Relaxed structures: CrF3

One point defect at a time was put into CrF3: F interstitial; Cr interstitial; H interstitial. The perfect cell has 32 atoms. Its lattice was held, and the atoms relaxed.

CrF3 (R-3c), spin-polarized, relaxed in PBEsol (VASP):
{"group": "R-3c", "cell": {"a": 4.908, "c": 13.22}, "sites": [["Cr", "6b", 0, 0, 0], ["F", "18e", 0, 0.3683, 0.75]]}

A neutral F interstitial in CrF3 (R-3c), 32-atom cell, spin-polarized, relaxed in PBEsol (VASP):
{"group": "R3", "cell": {"a": 9.817, "c": 13.22}, "sites": [["Cr", "3a", 0, 0, 0.0003], ["Cr", "3a", 0, 0, 0.5179], ["Cr", "9b", 0.0074, 0.4976, 0.0014], ["Cr", "9b", 0.163, 0.8265, 0.8352], ["F", "3a", 0, 0, 0.6513], ["F", "9b", 0.0135, 0.3642, 0.4083], ["F", "9b", 0.0199, 0.1672, 0.9158], ["F", "9b", 0.0232, 0.67, 0.9264], ["F", "9b", 0.0291, 0.8663, 0.4247], ["F", "9b", 0.1425, 0.6807, 0.426], ["F", "9b", 0.1616, 0.4871, 0.9205], ["F", "9b", 0.1622, 0.1517, 0.086], ["F", "9b", 0.1659, 0.4579, 0.2261]]}

A neutral Cr interstitial in CrF3 (R-3c), 32-atom cell, spin-polarized, relaxed in PBEsol (VASP):
33
Lattice="0 -5.6676 -4.4068 -4.9083 2.8338 -4.4068 4.9083 2.8338 -4.4068" pbc="T T T"
F 1.788 0.002 -9.996
F -0.882 -1.477 -9.904
F -0.866 1.419 -9.919
Cr 0.094 -2.763 -8.828
Cr 4.832 -2.775 -8.824
Cr 2.479 1.335 -8.825
F -1.532 -2.96 -7.809
F 3.289 -2.828 -7.752
F 0.824 -1.402 -7.756
F 3.293 0.025 -7.752
F 0.909 4.416 -7.806
F -4.26 -1.385 -7.741
F 0.912 1.265 -7.743
F -1.575 0.182 -7.574
F -1.792 2.797 -7.562
Cr 2.465 -4.072 -6.614
Cr 0.157 -0.067 -6.617
Cr 4.784 -0.066 -6.613
Cr -2.437 1.434 -6.057
F -0.887 -4.344 -5.587
F 1.596 2.976 -5.589
F 1.667 -2.755 -5.515
F -0.829 -1.299 -5.497
F -3.418 -0.177 -5.471
F 1.696 -0.036 -5.513
F -0.549 1.384 -5.474
F 4.207 1.404 -5.494
F -3.352 3.092 -5.475
Cr 2.47 -1.404 -4.473
F -1.787 0.009 -3.398
F 0.937 1.582 -3.338
F 0.961 -1.525 -3.161
Cr -2.44 1.434 -2.276

A neutral H interstitial in CrF3 (R-3c), 32-atom cell, spin-polarized, relaxed in PBEsol (VASP):
{"group": "P-1", "cell": {"a": 7.179, "b": 7.179, "c": 7.179, "alpha": 86.26, "beta": 86.26, "gamma": 86.26}, "sites": [["Cr", "2i", 0.2437, 0.0033, 0.2609], ["Cr", "2i", 0.2488, 0.0035, 0.7432], ["Cr", "2i", 0.2493, 0.5015, 0.2509], ["Cr", "2i", 0.2501, 0.5016, 0.7503], ["F", "2i", 0.0002, 0.5673, 0.685], ["F", "2i", 0.0012, 0.937, 0.8253], ["F", "2i", 0.1667, 0.0753, 0.503], ["F", "2i", 0.1799, 0.7514, 0.3165], ["F", "2i", 0.1864, 0.5721, 0.0001], ["F", "2i", 0.1881, 0.2509, 0.8208], ["F", "2i", 0.3153, 0.4337, 0.5007], ["F", "2i", 0.3154, 0.7522, 0.6821], ["F", "2i", 0.3157, 0.2505, 0.1867], ["F", "2i", 0.3528, 0.944, 0.0005], ["F", "2i", 0.4972, 0.9349, 0.3245], ["F", "2i", 0.4995, 0.5672, 0.1844], ["H", "1d", 0.5, 0, 0]]}
